Relaxed structures: Ta2Si

The amount of Nb in strained Ta2Si was varied, by putting it in place of one Ta atom in cells of 24 and 6 atoms. In each cell the atoms and the lattice normal to the strained plane relaxed.

Nb substituting for Ta in Ta2Si (Ibam), under -1% of biaxial strain in the (100) plane, 6.25% Nb, relaxed in LDA:
24
Lattice="-6.0316 4.9586 0.0002 -6.0316 -4.9586 0.0002 -0.0002 -4.9586 6.1548" pbc="T T T"
Si -6.031 -3.718 0.004
Si -6.031 -1.24 0.004
Ta -10.021 -2.479 1.01
Ta -3.984 -2.479 1.01
Ta -8.078 0.004 1.01
Ta -2.046 -0.004 1.009
Ta -5.057 -4.964 2.068
Nb -7.009 -2.479 2.061
Ta -5.057 0.006 2.068
Ta -7.003 2.479 2.067
Si -9.043 -3.719 3.079
Si -3.017 -3.719 3.077
Si -9.043 -1.24 3.079
Si -3.017 -1.24 3.077
Ta -5.058 -7.438 4.091
Ta -7.002 -4.964 4.092
Ta -5.067 -2.479 4.082
Ta -7.002 0.006 4.092
Ta -10.02 -4.961 5.143
Ta -3.989 -4.956 5.143
Ta -8.077 -2.479 5.148
Ta -2.046 -2.479 5.142
Si -6.032 -3.719 6.154
Si -6.032 -1.24 6.154

Nb substituting for Ta in Ta2Si (Ibam), under -1% of biaxial strain in the (100) plane, 25% Nb, relaxed in LDA:
6
Lattice="0 4.9586 0 -3.0156 2.4793 -3.0817 -3.016 -2.4793 3.0821" pbc="T T T"
Si -3.012 3.719 -3.078
Si -3.012 6.198 -3.078
Ta -2.041 2.479 -1.008
Nb -3.994 4.959 -1.019
Ta -2.053 0 1.004
Ta -3.983 2.479 1.016
